Relaxed structures: Na2ScO6I

In Na2ScO6I, one I atom in 4 was replaced by Br or Te. All runs used one cell of 40 atoms, in which the atoms and the lattice relaxed.

Na2ScO6I (R-3), relaxed in r2SCAN+D3(BJ)+SOC:
{"group": "R-3", "cell": {"a": 5.462, "c": 13.378}, "sites": [["I", "3b", 0, 0, 0.5], ["Na", "6c", 0, 0, 0.2532], ["O", "18f", 0.0216, 0.5844, 0.2467], ["Sc", "3a", 0, 0, 0]]}

Na2ScO6I (R-3), relaxed in HISS:
{"group": "R-3", "cell": {"a": 5.444, "c": 13.379}, "sites": [["I", "3b", 0, 0, 0.5], ["Na", "6c", 0, 0, 0.2525], ["O", "18f", 0.0233, 0.5789, 0.2458], ["Sc", "3a", 0, 0, 0]]}

Br substituting for I in Na2ScO6I (R-3), 1 in 4, relaxed in r2SCAN:
{"group": "R-3", "cell": {"a": 10.905, "c": 13.347}, "sites": [["Br", "3b", 0, 0, 0.5], ["I", "9d", 0, 0.5, 0.5], ["Na", "6c", 0, 0, 0.2591], ["Na", "18f", 0.007, 0.5051, 0.2504], ["O", "18f", 0.0054, 0.7875, 0.7576], ["O", "18f", 0.0155, 0.2917, 0.7476], ["O", "18f", 0.0458, 0.8947, 0.423], ["O", "18f", 0.0476, 0.1777, 0.9126], ["Sc", "3a", 0, 0, 0], ["Sc", "9e", 0, 0.5, 0]]}

Br substituting for I in Na2ScO6I (R-3), 1 in 4, relaxed in PBEsol:
{"group": "R-3", "cell": {"a": 10.915, "c": 13.363}, "sites": [["Br", "3b", 0, 0, 0.5], ["I", "9d", 0, 0.5, 0.5], ["Na", "6c", 0, 0, 0.2587], ["Na", "18f", 0.007, 0.505, 0.25], ["O", "18f", 0.0044, 0.7869, 0.7573], ["O", "18f", 0.0146, 0.2912, 0.7471], ["O", "18f", 0.0461, 0.8942, 0.4227], ["O", "18f", 0.0473, 0.1768, 0.913], ["Sc", "3a", 0, 0, 0], ["Sc", "9e", 0, 0.5, 0]]}

Br substituting for I in Na2ScO6I (R-3), 1 in 4, relaxed in r2SCAN+D3(BJ)+SOC:
{"group": "R-3", "cell": {"a": 10.867, "c": 13.291}, "sites": [["Br", "3b", 0, 0, 0.5], ["I", "9d", 0, 0.5, 0.5], ["Na", "6c", 0, 0, 0.2588], ["Na", "18f", 0.0075, 0.5053, 0.2506], ["O", "18f", 0.005, 0.7881, 0.7578], ["O", "18f", 0.0159, 0.2927, 0.747], ["O", "18f", 0.0457, 0.8945, 0.423], ["O", "18f", 0.0464, 0.1776, 0.9126], ["Sc", "3a", 0, 0, 0], ["Sc", "9e", 0, 0.5, 0]]}

Br substituting for I in Na2ScO6I (R-3), 1 in 4, relaxed in HSE06:
{"group": "R-3", "cell": {"a": 10.882, "c": 13.353}, "sites": [["Br", "3b", 0, 0, 0.5], ["I", "9d", 0, 0.5, 0.5], ["Na", "6c", 0, 0, 0.2583], ["Na", "18f", 0.0077, 0.5026, 0.2499], ["O", "18f", 0.0054, 0.2195, 0.7581], ["O", "18f", 0.0158, 0.7254, 0.7478], ["O", "18f", 0.0479, 0.1502, 0.4239], ["O", "18f", 0.0489, 0.8711, 0.912], ["Sc", "3a", 0, 0, 0], ["Sc", "9e", 0, 0.5, 0]]}

Br substituting for I in Na2ScO6I (R-3), 1 in 4, relaxed in HISS:
{"group": "R-3", "cell": {"a": 10.822, "c": 13.287}, "sites": [["Br", "3b", 0, 0, 0.5], ["I", "9d", 0, 0.5, 0.5], ["Na", "6c", 0, 0, 0.2573], ["Na", "18f", 0.0088, 0.5031, 0.25], ["O", "18f", 0.0053, 0.2205, 0.7589], ["O", "18f", 0.0171, 0.727, 0.7474], ["O", "18f", 0.0491, 0.871, 0.9114], ["O", "18f", 0.0503, 0.1496, 0.4245], ["Sc", "3a", 0, 0, 0], ["Sc", "9e", 0, 0.5, 0]]}

Te substituting for I in Na2ScO6I (R-3), 1 in 4, relaxed in r2SCAN:
{"group": "R-3", "cell": {"a": 10.988, "c": 13.5}, "sites": [["I", "9d", 0, 0.5, 0.5], ["Na", "6c", 0, 0, 0.2538], ["Na", "18f", 0.0046, 0.5026, 0.2518], ["O", "18f", 0.0091, 0.2197, 0.756], ["O", "18f", 0.0143, 0.7223, 0.7511], ["O", "18f", 0.0505, 0.1604, 0.4191], ["O", "18f", 0.0506, 0.8732, 0.9124], ["Sc", "3a", 0, 0, 0], ["Sc", "9e", 0, 0.5, 0], ["Te", "3b", 0, 0, 0.5]]}

Te substituting for I in Na2ScO6I (R-3), 1 in 4, relaxed in PBEsol:
{"group": "R-3", "cell": {"a": 11.0, "c": 13.519}, "sites": [["I", "9d", 0, 0.5, 0.5], ["Na", "6c", 0, 0, 0.2533], ["Na", "18f", 0.005, 0.5029, 0.2514], ["O", "18f", 0.0081, 0.2195, 0.7556], ["O", "18f", 0.0135, 0.7222, 0.7506], ["O", "18f", 0.0503, 0.8739, 0.9128], ["O", "18f", 0.052, 0.1614, 0.4188], ["Sc", "3a", 0, 0, 0], ["Sc", "9e", 0, 0.5, 0], ["Te", "3b", 0, 0, 0.5]]}

Te substituting for I in Na2ScO6I (R-3), 1 in 4, relaxed in r2SCAN+D3(BJ)+SOC:
{"group": "R-3", "cell": {"a": 10.951, "c": 13.441}, "sites": [["I", "9d", 0, 0.5, 0.5], ["Na", "6c", 0, 0, 0.2539], ["Na", "18f", 0.0046, 0.5026, 0.252], ["O", "18f", 0.0091, 0.2188, 0.7557], ["O", "18f", 0.0142, 0.7213, 0.7509], ["O", "18f", 0.0494, 0.1604, 0.419], ["O", "18f", 0.0497, 0.8724, 0.9125], ["Sc", "3a", 0, 0, 0], ["Sc", "9e", 0, 0.5, 0], ["Te", "3b", 0, 0, 0.5]]}
